Relaxed structures from a DFT study of interstitial Ru in Si2ON2 (Cmc21)

They can include metastable forms and reference structures, such as a clean host or a free molecule. Learned potentials proposed many of the starting structures, and made any amorphous part.

A periodic cell (N32O16RuSi32, charge +3, atomic moments summing to 2.8 μB), relaxed in r2SCAN:
81
Lattice="8.8846 -5.5009 0 -8.8846 -5.5009 0 0 -5.5009 -9.712" pbc="T T T"
Si -7.273 -10.185 -9.705
Si 7.275 -10.185 -9.705
O 0.002 -9.849 -9.463
O -4.44 -12.601 -9.433
O 4.443 -12.602 -9.433
O 0.002 -15.311 -9.181
N -2.517 -14.431 -8.962
N 2.52 -14.431 -8.962
N -6.94 -11.703 -8.975
N -1.932 -11.696 -8.97
N 1.935 -11.696 -8.97
N 6.943 -11.703 -8.975
N -2.488 -8.946 -8.962
N 2.491 -8.945 -8.962
Si -1.575 -11.86 -7.306
Si 1.577 -11.86 -7.306
Si -2.804 -9.123 -7.292
Si 2.806 -9.123 -7.292
Si -5.887 -9.042 -7.323
Si 5.889 -9.042 -7.323
Si -1.612 -6.383 -7.322
Si 1.614 -6.383 -7.322
Ru 0.002 -14.895 -7.066
O 0.001 -12.407 -7.093
O -4.377 -9.464 -7.005
O 4.379 -9.466 -7.007
O 0.001 -6.451 -7.026
N -6.934 -10.28 -6.591
N 6.936 -10.28 -6.591
N -2.522 -13.088 -6.533
N 2.523 -13.088 -6.532
N -1.859 -10.351 -6.536
N 1.861 -10.351 -6.536
N -2.463 -7.6 -6.524
N 2.465 -7.6 -6.524
O 0.002 -4.245 -5.035
Si -1.553 -10.199 -4.841
Si 1.555 -10.198 -4.841
Si -2.844 -7.457 -4.847
Si 2.847 -7.458 -4.848
Si -5.983 -7.408 -4.846
Si 5.986 -7.408 -4.845
Si -1.669 -4.677 -4.844
Si 1.672 -4.677 -4.843
O 0.001 -9.868 -4.556
O -4.409 -7.095 -4.628
O 4.412 -7.096 -4.627
N -1.949 -11.702 -4.094
N 1.952 -11.702 -4.094
N -2.486 -8.956 -4.104
N 2.488 -8.956 -4.104
N -6.367 -8.934 -4.095
N 6.371 -8.934 -4.095
N -1.898 -6.187 -4.123
N 1.901 -6.187 -4.123
Si -2.848 -9.097 -2.429
Si 2.851 -9.097 -2.429
Si -7.322 -6.36 -2.422
Si 7.325 -6.359 -2.422
Si -1.566 -6.337 -2.42
Si 1.569 -6.337 -2.42
Si -2.904 -3.596 -2.408
Si 2.906 -3.596 -2.408
O 0.001 -12.228 -2.18
O -4.413 -9.453 -2.175
O 4.416 -9.454 -2.175
O 0.001 -6.667 -2.186
N -1.867 -10.315 -1.666
N 1.869 -10.315 -1.666
N -6.352 -7.576 -1.681
N -2.509 -7.572 -1.691
N 2.512 -7.572 -1.691
N 6.354 -7.576 -1.681
N -1.94 -4.824 -1.686
N 1.942 -4.824 -1.686
Si -2.88 -7.405 -0.027
Si 2.882 -7.405 -0.027
Si -1.56 -4.679 -0.014
Si 1.563 -4.679 -0.014
Si -2.886 -1.948 -0.014
Si 2.889 -1.948 -0.014

A periodic cell (N32O16RuSi32, charge +3, atomic moments summing to 1 μB), relaxed in r2SCAN:
81
Lattice="8.8846 -5.5009 0 -8.8846 -5.5009 0 0 -5.5009 -9.712" pbc="T T T"
Si -2.863 -12.974 -9.71
Si 2.892 -12.878 -9.69
Si 7.316 -10.226 -9.695
Si -7.324 -10.126 -9.706
Si 1.516 -10.13 -9.669
Si -2.884 -7.471 -9.706
Si 2.875 -7.375 -9.687
O -0.015 -15.325 -9.458
O -4.426 -12.598 -9.494
O 4.456 -12.551 -9.438
O -0.053 -9.818 -9.435
N -2.549 -14.507 -8.98
N 2.526 -14.405 -8.952
N -1.904 -11.755 -8.984
N 6.983 -11.759 -8.974
N -6.946 -11.642 -8.96
N 1.933 -11.646 -8.96
N -2.608 -9.019 -8.966
N 2.477 -8.892 -8.96
Si -1.543 -11.9 -7.317
Si 1.567 -11.8 -7.292
Si -2.907 -9.16 -7.287
Si -6.032 -9.058 -7.283
Si 2.856 -9.063 -7.291
Si 5.996 -9.145 -7.301
Si -1.582 -6.398 -7.297
Si 1.53 -6.318 -7.308
O 0.021 -12.179 -7.009
O 4.417 -9.392 -7.009
O -0.012 -6.698 -6.998
O -4.488 -9.514 -6.839
N -2.442 -13.151 -6.554
N -1.965 -10.399 -6.551
N -7.018 -10.281 -6.554
N 2.529 -13.032 -6.542
N 6.91 -10.395 -6.539
N 1.905 -10.282 -6.527
N -2.53 -7.644 -6.548
N 2.491 -7.531 -6.542
Si -1.567 -10.252 -4.902
Si 1.525 -10.118 -4.863
Si 6.098 -7.506 -4.9
Si -2.917 -7.445 -4.899
Si 2.901 -7.438 -4.907
Si -6.009 -7.304 -4.893
Si -1.617 -4.753 -4.873
Si 1.497 -4.627 -4.913
O 4.502 -6.996 -4.716
O -0.055 -9.784 -4.577
O -4.452 -7.054 -4.58
O -0.035 -4.417 -4.54
Ru -4.678 -10.315 -4.257
N -2.727 -9.096 -4.171
N -1.952 -11.731 -4.097
N 1.91 -11.64 -4.105
N 6.357 -9 -4.113
N -6.311 -8.923 -4.138
N 2.466 -8.867 -4.095
N -1.937 -6.282 -4.126
N 2.253 -5.998 -4.074
Si -1.545 -6.372 -2.456
O -4.511 -9.525 -2.386
Si -2.819 -9.128 -2.404
Si 2.87 -9.044 -2.412
O 0.06 -6.677 -2.362
Si 7.313 -6.401 -2.411
Si -7.33 -6.259 -2.421
Si 1.628 -6.289 -2.399
Si -2.882 -3.639 -2.426
Si 2.74 -3.501 -2.36
O 0.007 -12.178 -2.188
O 4.424 -9.438 -2.211
N -1.969 -10.385 -1.67
N 1.903 -10.257 -1.676
N -2.477 -7.631 -1.694
N 6.383 -7.634 -1.671
N -6.365 -7.495 -1.672
N 2.556 -7.512 -1.666
N -1.944 -4.883 -1.687
N 1.874 -4.758 -1.652
Si -1.605 -4.718 -0.002

A periodic cell (N32O16RuSi32, charge +2, atomic moments summing to 1.9 μB), relaxed in r2SCAN:
81
Lattice="8.8846 -5.5009 0 -8.8846 -5.5009 0 0 -5.5009 -9.712" pbc="T T T"
Si -2.897 -12.904 -9.696
Si 2.896 -12.9 -9.697
Si -1.571 -10.159 -9.702
Si 1.568 -10.155 -9.702
O -0.002 -15.282 -9.471
O -4.463 -12.554 -9.459
O 4.463 -12.553 -9.46
O -0.002 -9.833 -9.461
N -2.523 -14.422 -8.962
N 2.519 -14.417 -8.963
N -6.994 -11.673 -8.959
N -1.944 -11.672 -8.964
N 1.945 -11.668 -8.964
N 6.994 -11.678 -8.957
N -2.51 -8.923 -8.966
N 2.505 -8.918 -8.967
Si -1.566 -11.816 -7.291
Si 1.565 -11.812 -7.291
Si -6.009 -9.052 -7.294
Si -2.883 -9.084 -7.3
Si 2.879 -9.08 -7.3
Si 6.005 -9.055 -7.293
Si -1.596 -6.318 -7.285
Si 1.593 -6.314 -7.287
O 0 -12.144 -7.038
O -4.449 -9.401 -7.016
O 4.444 -9.398 -7.016
O 0 -6.705 -6.877
N -2.491 -13.055 -6.531
N 2.493 -13.05 -6.532
N -6.958 -10.294 -6.545
N -1.939 -10.302 -6.535
N 1.933 -10.297 -6.535
N 6.951 -10.299 -6.545
N -2.526 -7.559 -6.534
N 2.526 -7.553 -6.535
Si -1.573 -10.145 -4.866
Si 1.57 -10.14 -4.866
Si -6.062 -7.38 -4.86
Si -2.971 -7.442 -4.883
Si 2.97 -7.437 -4.884
Si 6.061 -7.384 -4.859
Si -1.602 -4.617 -4.885
Si 1.599 -4.612 -4.885
Ru 0 -7.02 -4.665
O -0.003 -9.682 -4.627
O -4.493 -7.032 -4.578
O 4.493 -7.032 -4.581
O -0.002 -4.426 -4.585
N -1.882 -11.659 -4.105
N 1.882 -11.654 -4.106
N -6.4 -8.901 -4.098
N -2.533 -8.917 -4.107
N 2.528 -8.911 -4.107
N 6.396 -8.907 -4.098
N -1.95 -6.199 -4.144
N 1.95 -6.194 -4.143
O 0 -6.747 -2.499
Si -2.897 -9.082 -2.422
Si 2.894 -9.078 -2.422
Si -7.327 -6.299 -2.418
Si -1.637 -6.324 -2.41
Si 1.635 -6.319 -2.41
Si 7.325 -6.304 -2.417
Si -2.852 -3.549 -2.419
Si 2.85 -3.545 -2.42
O -4.469 -9.399 -2.185
O 4.466 -9.398 -2.184
O 0 -12.127 -2.137
N -1.956 -10.3 -1.669
N 1.951 -10.295 -1.67
N -2.515 -7.562 -1.666
N 2.515 -7.557 -1.667
N -6.397 -7.544 -1.675
N 6.397 -7.55 -1.674
N -1.909 -4.811 -1.685
N 1.904 -4.805 -1.685
Si -7.321 -4.638 0
Si 7.319 -4.642 0.001
Si -2.855 -1.902 0
Si 2.854 -1.898 -0.001

A periodic cell (N32O16RuSi32, charge -1, atomic moments summing to 0.9 μB), relaxed in r2SCAN:
81
Lattice="8.8846 -5.5009 0 -8.8846 -5.5009 0 0 -5.5009 -9.712" pbc="T T T"
Si -2.873 -12.931 -9.699
Si 2.859 -12.926 -9.7
Si -7.353 -10.17 -9.705
Si -1.563 -10.175 -9.706
Si -2.885 -7.427 -9.7
Si 2.836 -7.427 -9.695
O -0.041 -15.342 -9.471
O 0.011 -9.848 -9.472
O 4.43 -12.629 -9.412
O -4.461 -12.514 -9.303
N 1.944 -11.674 -8.953
N 6.917 -11.678 -8.953
N -2.531 -14.436 -8.931
N 2.46 -14.43 -8.946
N -6.978 -11.674 -8.94
N -1.941 -11.679 -8.943
N -2.489 -8.933 -8.948
N 2.495 -8.931 -8.928
Si -1.578 -11.825 -7.275
Si 1.569 -11.822 -7.281
Si -6.033 -9.075 -7.274
Si -2.88 -9.078 -7.276
Si 2.853 -9.07 -7.262
Si 5.998 -9.073 -7.264
Si -1.599 -6.323 -7.28
Si 1.546 -6.321 -7.272
O -4.457 -9.407 -7.059
O -0.004 -12.15 -7.034
O 4.425 -9.387 -6.996
O -0.027 -6.647 -7.026
N -2.491 -13.071 -6.514
N 2.491 -13.06 -6.522
N -6.959 -10.316 -6.525
N -1.955 -10.319 -6.526
N 1.93 -10.316 -6.517
N 6.921 -10.317 -6.517
N -2.52 -7.563 -6.524
N 2.462 -7.566 -6.513
Si -1.609 -10.164 -4.845
Si 1.541 -10.174 -4.847
Si -6.038 -7.425 -4.832
Si -2.873 -7.427 -4.834
Si 2.849 -7.425 -4.846
Si 6.006 -7.428 -4.846
Si -1.571 -4.675 -4.848
Si 1.579 -4.658 -4.844
O -0.028 -9.846 -4.612
O 4.428 -7.155 -4.635
O -4.455 -7.014 -4.627
O -0.001 -4.337 -4.615
N -1.978 -11.679 -4.098
N 1.895 -11.685 -4.093
N -6.378 -8.934 -4.116
N -2.533 -8.936 -4.118
N 2.468 -8.935 -4.089
N 6.385 -8.939 -4.091
N -1.917 -6.188 -4.095
N 1.948 -6.174 -4.098
O 4.43 -4.781 -2.674
Si -3.165 -9.205 -2.482
Si 3.143 -3.704 -2.482
Si 2.852 -9.086 -2.42
Si -7.398 -6.321 -2.421
Si -1.513 -6.325 -2.421
Si 1.639 -6.288 -2.411
Si 7.219 -6.293 -2.411
Si -2.883 -3.589 -2.422
O -0.089 -12.093 -2.166
O 4.426 -9.469 -2.197
O 0.063 -6.59 -2.162
Ru -4.454 -7.327 -2.039
N -2.042 -10.301 -1.656
N 1.904 -10.307 -1.669
N 2.527 -7.569 -1.667
N 6.333 -7.575 -1.667
N -1.937 -4.811 -1.669
N 2.015 -4.795 -1.656
N -6.553 -7.574 -1.635
N -2.356 -7.581 -1.638
Si 1.591 -4.657 -0.016
Si 7.264 -4.659 -0.015

A periodic cell (N64O32RuSi64, charge +2, atomic moments summing to 1.9 μB), relaxed in r2SCAN:
161
Lattice="-8.8846 0 9.712 8.8846 0 9.712 -8.8846 11.0019 0" pbc="T T T"
N -6.404 7.593 0.763
Si -2.889 1.892 2.447
Si -6.027 7.439 2.435
Si -7.31 10.19 2.446
Si -1.583 4.657 2.466
O -4.459 7.087 2.682
O -8.877 9.85 2.658
N -1.941 0.663 3.182
N 1.9 0.721 3.189
N -2.485 3.405 3.187
N -6.967 6.204 3.178
N -6.372 8.963 3.185
Si -6.018 3.6 4.847
Si -1.581 0.806 4.866
Si 1.555 0.848 4.88
Si -2.878 3.561 4.869
Si -1.58 6.317 4.86
Si -7.323 6.354 4.85
Si -11.749 9.057 4.864
Si -6.009 9.099 4.862
O -0.016 1.168 5.116
O -4.444 3.913 5.1
O -8.892 6.667 5.117
O -4.436 9.412 5.106
N -2.523 2.043 5.611
N -6.398 2.092 5.607
N 2.491 2.092 5.618
N -6.952 4.839 5.606
N -1.931 4.797 5.602
N -2.516 7.544 5.606
N -6.389 7.587 5.609
N -10.813 10.293 5.613
N -6.939 10.341 5.613
Si -6.003 1.935 7.262
Si -2.871 1.897 7.289
Si 2.86 1.938 7.295
Si -7.307 4.703 7.269
Si -1.567 4.653 7.28
Si 1.573 4.689 7.299
Si -11.76 7.398 7.286
Si -6.005 7.449 7.276
Si -2.873 7.397 7.282
Si -10.448 10.148 7.288
Si -1.574 10.139 7.267
Si -7.311 10.184 7.288
O 4.427 1.594 7.537
O 0.005 4.334 7.531
O -4.447 7.083 7.536
O -8.875 9.834 7.537
O -4.45 1.581 7.552
O -8.865 4.316 7.613
N -6.955 0.708 8.029
N -1.941 0.658 8.037
N 1.934 0.697 8.04
N -2.505 3.415 8.034
N -6.346 3.469 8.015
N 2.521 3.457 8.045
N -10.83 6.142 8.039
N -6.95 6.209 8.036
N -1.945 6.158 8.034
N 1.929 6.205 8.042
N -11.372 8.9 8.043
N -2.49 8.903 8.037
N -6.37 8.951 8.043
Si -7.341 0.784 9.672
Si -1.557 0.796 9.708
Si 1.58 0.844 9.716
Si 7.206 0.766 9.688
Si 6.012 3.536 9.692
Si -5.974 3.632 9.665
Si -2.838 3.55 9.71
Si 2.889 3.606 9.72
Si -10.442 6.313 9.696
Si -1.573 6.309 9.707
Si 1.564 6.345 9.717
Si -7.327 6.416 9.69
Si -11.75 9.044 9.712
Si -2.867 9.037 9.707
Si -14.886 9.083 9.717
Si -5.997 9.106 9.712
O -8.951 1.197 9.92
O 0.006 1.146 9.968
O -4.434 3.853 10.007
O 4.476 3.954 9.976
O -8.89 6.699 9.965
O -0.009 6.651 9.963
O -13.317 9.396 9.974
O -4.425 9.41 9.962
Ru -8.543 3.28 10.335
N -10.636 4.69 10.43
N -2.487 2.04 10.453
N 6.348 2.028 10.469
N 2.52 2.088 10.461
N -6.651 2.205 10.488
N -7.011 4.837 10.462
N -1.942 4.799 10.463
N 1.954 4.84 10.47
N -11.41 7.503 10.464
N -2.508 7.538 10.469
N -6.369 7.585 10.475
N -10.813 10.28 10.458
N -6.927 10.335 10.469
N -1.933 10.278 10.467
N -15.811 10.357 10.473
Si -2.89 1.9 12.114
Si 2.86 1.941 12.141
Si -1.577 4.647 12.139
Si 1.562 4.686 12.139
Si -11.775 7.407 12.144
Si -2.861 7.401 12.147
Si -10.46 10.154 12.136
Si -7.315 10.197 12.139
O -4.5 1.595 12.22
Si -6.066 1.959 12.172
Si -7.251 4.744 12.221
Si -5.992 7.475 12.154
Si -1.572 10.149 12.15
O 4.429 1.598 12.408
O -0.004 4.331 12.382
O -8.85 4.37 12.409
O -4.438 7.097 12.393
O -8.884 9.857 12.392
N -1.991 0.656 12.89
N 1.925 0.708 12.89
N -2.522 3.405 12.884
N -6.351 3.478 12.919
N 2.503 3.454 12.89
N -10.84 6.159 12.888
N -6.925 6.242 12.919
N -1.947 6.154 12.9
N -11.382 8.909 12.888
N -2.488 8.91 12.902
N -6.369 8.973 12.9
Si -1.584 0.807 14.556
Si 1.556 0.85 14.561
Si -5.995 3.607 14.612
Si -2.86 3.559 14.563
Si -1.57 6.312 14.569
Si -7.312 6.368 14.6
Si -11.757 9.058 14.562
Si -6.003 9.106 14.576
O -0.018 1.158 14.806
O -4.423 3.916 14.842
O -8.893 6.658 14.8
O -4.43 9.409 14.824
N -2.522 2.04 15.31
N -1.903 4.782 15.318
N -6.934 4.851 15.335
N -2.513 7.538 15.326
N -6.39 7.604 15.342
N -10.815 10.292 15.309
N -6.936 10.347 15.32
Si -2.892 1.894 16.974
Si -1.562 4.639 16.991
Si -6.012 7.439 17.012
Si -7.31 10.177 16.983
O -4.447 7.089 17.26
O -8.879 9.865 17.253
N -1.983 0.642 17.734
N -2.485 3.392 17.743
N -6.373 8.96 17.759

A periodic cell (N64O32RuSi64), relaxed in r2SCAN:
161
Lattice="-8.8846 0 9.712 8.8846 0 9.712 -8.8846 11.0019 0" pbc="T T T"
N -6.373 7.559 0.75
O -8.884 9.025 2.286
Si -2.938 1.931 2.409
Si -1.575 4.669 2.428
Si -6.035 7.44 2.435
Si -10.231 10.036 2.359
Si -7.538 10.036 2.359
Ru 0 0.922 2.693
O -4.456 7.112 2.685
N -2.073 0.666 3.173
N 2.073 0.667 3.173
N -2.518 3.433 3.176
N -6.945 6.182 3.187
N -6.412 8.947 3.182
Si -1.665 0.8 4.843
Si 1.665 0.8 4.844
O 0 1.105 4.815
Si -11.749 9.072 4.834
Si -6.02 9.073 4.835
Si -6.025 3.574 4.861
Si -2.875 3.581 4.853
Si -7.314 6.329 4.857
Si -1.573 6.329 4.853
O -4.447 3.885 5.107
O -8.884 6.645 5.119
O -4.45 9.406 5.102
N -6.393 2.064 5.617
N -2.482 2.074 5.629
N 2.482 2.075 5.629
N -6.94 4.819 5.616
N -1.944 4.815 5.606
N -6.389 7.571 5.611
N -2.506 7.564 5.606
N -10.829 10.314 5.621
N -6.94 10.314 5.622
Si -6.031 1.92 7.292
Si -2.881 1.921 7.3
Si 2.881 1.922 7.301
Si -7.315 4.676 7.286
Si -1.574 4.673 7.282
Si 1.574 4.674 7.282
Si -11.75 7.42 7.282
Si -6.019 7.421 7.282
Si -2.878 7.419 7.279
Si -10.462 10.168 7.296
Si -7.307 10.168 7.296
Si -1.569 10.166 7.295
O -4.455 1.585 7.531
O 4.454 1.586 7.531
O -8.885 4.34 7.534
O 0 4.343 7.52
O -4.449 7.09 7.526
O -8.884 9.86 7.524
N -1.948 0.679 8.043
N 1.948 0.679 8.043
N -6.384 3.436 8.038
N -2.501 3.432 8.04
N 2.501 3.432 8.04
N -10.823 6.184 8.043
N -6.947 6.184 8.043
N -1.948 6.18 8.034
N 1.948 6.181 8.035
N -11.378 8.927 8.046
N -6.39 8.927 8.046
N -2.516 8.93 8.03
N -6.985 0.693 8.052
Si -7.29 0.803 9.745
Si -1.571 0.822 9.716
Si 1.571 0.822 9.716
Si 7.29 0.803 9.745
Si -11.765 3.582 9.706
Si -6.005 3.582 9.706
Si -2.862 3.583 9.716
Si 2.861 3.583 9.717
Si -10.457 6.326 9.717
Si -7.312 6.326 9.718
Si -1.574 6.331 9.71
Si 1.574 6.331 9.71
Si -14.89 9.068 9.709
Si -11.751 9.073 9.719
Si -6.017 9.073 9.719
Si -2.878 9.068 9.709
O 0 6.638 9.929
O 0 1.143 9.955
O -4.434 3.909 9.958
O 4.434 3.909 9.958
O -8.885 6.649 9.968
O -13.319 9.4 9.954
O -4.449 9.4 9.954
O -8.885 1.14 10.144
N -15.826 10.292 10.441
N -1.943 10.292 10.441
N -6.351 2.063 10.454
N -2.48 2.073 10.467
N 2.48 2.074 10.468
N 6.35 2.062 10.454
N -10.827 4.811 10.466
N -6.943 4.811 10.467
N -1.939 4.82 10.468
N 1.939 4.82 10.468
N -11.387 7.562 10.473
N -6.382 7.563 10.473
N -2.511 7.559 10.462
N -10.825 10.316 10.471
N -6.943 10.316 10.472
Si -5.948 1.931 12.121
Si -2.821 1.928 12.145
Si 2.821 1.928 12.145
Si -7.309 4.669 12.14
Si -1.568 4.682 12.141
Si 1.568 4.682 12.142
Si -11.768 7.422 12.146
Si -6.002 7.423 12.146
Si -2.85 7.439 12.147
Si -10.453 10.162 12.144
Si -7.317 10.162 12.144
O -4.388 1.615 12.389
O 4.388 1.615 12.39
O -8.885 4.321 12.391
O 0 4.348 12.381
O -4.428 7.112 12.397
O -8.885 9.817 12.384
N -1.911 0.677 12.898
N 1.911 0.678 12.899
N -6.367 3.433 12.888
N -2.477 3.435 12.903
N 2.477 3.436 12.903
N -10.83 6.179 12.892
N -6.939 6.179 12.892
N -1.94 6.182 12.898
N -11.389 8.932 12.9
N -6.38 8.932 12.9
N -2.472 8.947 12.894
Si -1.567 0.82 14.578
Si 1.567 0.82 14.578
Si -6.01 3.581 14.565
Si -2.86 3.574 14.572
Si -7.311 6.329 14.565
Si -1.571 6.329 14.569
Si -11.762 9.079 14.573
Si -6.007 9.08 14.573
O 0 1.144 14.845
O -4.437 3.885 14.819
O -8.884 6.65 14.811
O -4.434 9.406 14.814
N -2.492 2.063 15.329
N -6.94 4.815 15.318
N -1.944 4.819 15.327
N -6.378 7.564 15.318
N -2.495 7.571 15.323
N -10.833 10.317 15.334
N -6.936 10.317 15.334
Si -2.854 1.92 17.003
Si -1.571 4.675 16.998
Si -6.007 7.419 16.992
Si -7.316 10.166 17.007
O -4.436 7.09 17.238
O -8.885 9.82 17.244
N -2.502 3.436 17.75
N -6.369 8.931 17.742
N -1.9 0.693 17.764

A periodic cell (N64O32RuSi64, charge -2), relaxed in r2SCAN:
161
Lattice="-8.8846 0 9.712 8.8846 0 9.712 -8.8846 11.0019 0" pbc="T T T"
N -6.389 7.568 0.754
O -8.884 9.07 2.289
Si -2.906 1.899 2.433
Si -1.584 4.667 2.424
Si -6.047 7.458 2.441
Si -10.222 10.101 2.435
Si -7.547 10.101 2.436
O -4.463 7.114 2.675
Ru 0 0.978 2.96
N -2.106 0.631 3.208
N 2.106 0.631 3.209
N -2.514 3.433 3.167
N -6.944 6.183 3.186
N -6.414 8.949 3.191
Si -11.726 9.11 4.845
Si -6.043 9.11 4.845
Si -1.329 0.808 4.893
Si 1.329 0.808 4.893
Si -2.851 3.534 4.853
Si -6.007 3.578 4.856
Si -7.308 6.337 4.858
Si -1.578 6.325 4.85
Si -2.888 9.081 4.862
O -4.431 3.88 5.098
O -8.884 6.634 5.12
O -4.454 9.405 5.109
N -2.446 2.05 5.593
N -6.391 2.07 5.61
N 2.446 2.05 5.594
N -6.928 4.822 5.613
N -1.946 4.815 5.599
N -6.382 7.572 5.608
N -2.502 7.568 5.61
N -10.786 10.299 5.624
N -6.983 10.299 5.624
O 0 1.102 5.934
Si -2.836 1.91 7.25
Si -6.003 1.924 7.282
Si 2.836 1.911 7.25
Si -7.309 4.677 7.282
Si -1.575 4.669 7.272
Si 1.575 4.67 7.273
Si -11.751 7.436 7.278
Si -6.019 7.436 7.279
Si -2.876 7.426 7.286
Si -10.431 10.175 7.286
Si -7.338 10.175 7.287
Si -1.579 10.178 7.293
O -4.427 1.618 7.499
O 4.426 1.618 7.5
O -8.885 4.351 7.522
O 0 4.377 7.523
O -4.447 7.095 7.527
O -8.885 9.8 7.641
N -6.931 0.688 8.041
N -6.384 3.435 8.036
N -2.485 3.425 8.033
N 2.484 3.425 8.034
N -10.827 6.187 8.039
N -6.942 6.187 8.04
N -1.956 6.178 8.033
N 1.956 6.178 8.033
N -11.389 8.935 8.043
N -6.38 8.936 8.043
N -2.499 8.931 8.04
N -1.977 0.661 8.062
N 1.978 0.66 8.063
Si -7.306 0.822 9.727
Si -1.576 0.815 9.71
Si 1.576 0.815 9.711
Si 7.305 0.821 9.727
Si -11.763 3.572 9.711
Si -6.007 3.573 9.711
Si -2.858 3.574 9.702
Si 2.858 3.575 9.702
Si -10.461 6.334 9.713
Si -7.308 6.334 9.713
Si -1.578 6.332 9.707
Si 1.578 6.332 9.707
Si -14.93 9.095 9.731
Si -11.772 9.083 9.709
Si -5.997 9.083 9.709
Si -2.839 9.094 9.731
O -8.885 1.229 9.928
O -4.432 3.905 9.942
O 4.432 3.905 9.942
O 0 6.628 9.918
O 0 1.119 9.963
O -8.884 6.651 9.964
O -13.344 9.405 9.959
O -4.425 9.404 9.958
N -6.358 2.065 10.461
N -2.467 2.078 10.47
N 2.467 2.078 10.47
N 6.357 2.064 10.46
N -10.832 4.819 10.46
N -6.937 4.819 10.461
N -1.948 4.822 10.465
N 1.948 4.822 10.465
N -11.394 7.57 10.469
N -6.375 7.57 10.469
N -2.495 7.568 10.466
N -15.868 10.317 10.46
N -10.843 10.315 10.48
N -6.926 10.315 10.481
N -1.902 10.317 10.459
Si -5.979 1.899 12.145
Si -2.83 1.933 12.139
Si 2.83 1.934 12.14
Si -7.301 4.667 12.137
Si -1.571 4.686 12.137
Si 1.571 4.686 12.137
Si -11.775 7.425 12.142
Si -5.994 7.426 12.142
Si -10.458 10.166 12.145
Si -7.312 10.166 12.146
Si -2.837 7.458 12.152
O -4.393 1.631 12.37
O 4.393 1.631 12.371
O -8.885 4.348 12.377
O 0 4.35 12.369
O -4.421 7.115 12.387
O -8.885 9.823 12.38
N -1.915 0.683 12.898
N 1.915 0.683 12.898
N -6.371 3.433 12.879
N -2.474 3.438 12.902
N 2.475 3.439 12.902
N -10.836 6.184 12.887
N -6.933 6.184 12.888
N -1.941 6.183 12.898
N -11.392 8.932 12.902
N -6.377 8.933 12.902
N -2.469 8.949 12.903
Si -1.572 0.824 14.577
Si 1.572 0.824 14.577
Si -6.034 3.535 14.565
Si -2.878 3.578 14.568
Si -7.306 6.326 14.563
Si -1.576 6.337 14.57
Si -5.996 9.081 14.575
O 0 1.144 14.839
O -4.454 3.88 14.809
O -8.884 6.652 14.796
O -4.43 9.405 14.822
N -2.494 2.069 15.322
N -6.939 4.815 15.311
N -1.956 4.822 15.325
N -6.382 7.568 15.322
N -2.503 7.572 15.32
N -10.835 10.318 15.327
N -6.934 10.318 15.328
Si -2.883 1.924 16.994
Si -1.577 4.677 16.994
Si -6.009 7.426 16.999
Si -7.306 10.178 17.005
O -4.438 7.095 17.24
O -8.885 9.863 17.23
N -2.501 3.435 17.748
N -1.954 0.688 17.752
N -6.386 8.932 17.753
